Hexagonal TaCrCo2B2 from first principles

The starting structure is that of TiCrIr2B2 (P-62m), with Ir replaced by Co, and Ti replaced by Ta.

VASP relaxed the atoms and the lattice in PBE, with PBE PAW potentials (B, Cr_pv, Co, Ta_pv), a 520 eV cutoff, Gaussian smearing of 0.1 eV and 4×4×9 k-points along the computed cell's own vectors. The spins are collinear and spin–orbit coupling is left out, so no moment has an orbital part. An atom's moment is the part within a sphere round it, so the atoms' moments needn't add up to the cell's. In a test, such moments on V to Ni lay typically 0.2 to 0.4 μB from measured ordered moments. In a test, a search of spin orders like the one below ended with antiparallel spins for three in four known antiferromagnets, and with parallel ones for seven in eight ferromagnets.

Computing times, on virtual CPUs of a shared server
Method | k-points | Work | Runs | Total CPU time
PBE (VASP) | 4×4×9 | 1 cell of 18 atoms, relaxed | 5 | 2.3 h
A total includes any relaxation, mostly from another method's geometry, and further runs for band edges, spin states, other properties or references, whose cells and meshes can differ.

The PBE formation energy is against the pure elements, each relaxed by the same method, and has no fitted corrections. In a test on known compounds, such values lay typically 0.05 eV per atom from measured enthalpies, and over 0.18 in one case of ten. It doesn't show whether the crystal is stable against other compounds.

The crystal is hexagonal (P-62m). Its 18-atom cell in fractional coordinates:
a, b, c = 8.208, 8.208, 3.113 Å; α, β, γ = 90°, 90°, 120°
B 0 0 0.5
B 0 0.2103 0.5
B 0.2103 0 0.5
B 0.7897 0.7897 0.5
B 0.6667 0.3333 0
B 0.3333 0.6667 0
Cr 0.8157 0 0
Cr 0.1843 0.1843 0
Cr 0 0.8157 0
Co 0.7196 0.1886 0.5
Co 0.469 0.2804 0.5
Co 0.8114 0.531 0.5
Co 0.2804 0.469 0.5
Co 0.531 0.8114 0.5
Co 0.1886 0.7196 0.5
Ta 0 0.4253 0
Ta 0.4253 0 0
Ta 0.5747 0.5747 0

Spin moments in μB, in the same order of atoms:
PBE: −0.05 −0.04 −0.04 −0.04 −0.01 −0.01 0.96 0.96 0.96 0.55 0.55 0.55 0.55 0.55 0.55 0.03 0.03 0.03

Property | Method and value
Net spin moment of the 18-atom cell | PBE gives 6.13 μB
Formation energy | PBE gives −0.460 eV/atom
Volume | PBE gives 10.09 Å³ per atom

In PBE the state given has parallel spins, and no gap or one of under 0.1 eV. Its spins started with sizes of 3 μB on Cr and 2.5 μB on Co. The crystal was first relaxed from a start with parallel spins, and two other patterns of signs were then tried at that geometry. The first state is the one given. The nearest other had antiparallel spins that don't cancel, with a net moment of 0.88 μB for this cell, and lay 29 meV per atom of Co or Cr above it. An order that wasn't tried may lie lower. The relaxation kept the symmetry of the atoms and their starting spins. Any distortions of under 0.02 Å were then averaged out.